Relaxed structures: Ni2AuCuN

In Ni2AuCuN, a fraction x of the Ni atoms was replaced by Co. Every composition used one cell of 10 atoms with 4 of these sites, and the atoms and the lattice relaxed.

CoNi3Au2Cu2N2 (Fmmm), spin-polarized, relaxed in PBEsol (VASP):
{"group": "Fmmm", "cell": {"a": 7.407, "b": 7.549, "c": 7.904}, "sites": [["Au", "8c", 0, 0.25, 0.25], ["Co", "4b", 0, 0, 0.5], ["Cu", "8d", 0.25, 0, 0.25], ["N", "8g", 0.2486, 0, 0.5], ["Ni", "4a", 0, 0, 0], ["Ni", "8e", 0.25, 0.25, 0]]}

CoNiAuCuN (Pmmm), spin-polarized, relaxed in r2SCAN (VASP):
{"group": "Pmmm", "cell": {"a": 3.736, "b": 3.826, "c": 3.995}, "sites": [["Au", "1f", 0.5, 0.5, 0], ["Co", "1d", 0.5, 0, 0.5], ["Cu", "1a", 0, 0, 0], ["N", "1c", 0, 0, 0.5], ["Ni", "1g", 0, 0.5, 0.5]]}

CoNiAuCuN (Pmmm), spin-polarized, relaxed in PBEsol (VASP):
{"group": "Pmmm", "cell": {"a": 3.685, "b": 3.775, "c": 3.968}, "sites": [["Au", "1f", 0.5, 0.5, 0], ["Co", "1d", 0.5, 0, 0.5], ["Cu", "1a", 0, 0, 0], ["N", "1c", 0, 0, 0.5], ["Ni", "1g", 0, 0.5, 0.5]]}

Co3NiAu2Cu2N2 (Fmmm), spin-polarized, relaxed in PBEsol (VASP):
{"group": "Fmmm", "cell": {"a": 7.412, "b": 7.472, "c": 7.969}, "sites": [["Au", "8d", 0.25, 0, 0.25], ["Co", "4b", 0, 0, 0.5], ["Co", "8e", 0.25, 0.25, 0], ["Cu", "8c", 0, 0.25, 0.25], ["N", "8h", 0, 0.2487, 0.5], ["Ni", "4a", 0, 0, 0]]}

Co2AuCuN (P4/mmm), spin-polarized, relaxed in r2SCAN (VASP):
{"group": "P4/mmm", "cell": {"a": 3.76, "c": 4.056}, "sites": [["Au", "1c", 0.5, 0.5, 0], ["Co", "2e", 0, 0.5, 0.5], ["Cu", "1a", 0, 0, 0], ["N", "1b", 0, 0, 0.5]]}

Co2AuCuN (P4/mmm), spin-polarized, relaxed in PBEsol (VASP):
{"group": "P4/mmm", "cell": {"a": 3.715, "c": 3.987}, "sites": [["Au", "1c", 0.5, 0.5, 0], ["Co", "2e", 0, 0.5, 0.5], ["Cu", "1a", 0, 0, 0], ["N", "1b", 0, 0, 0.5]]}
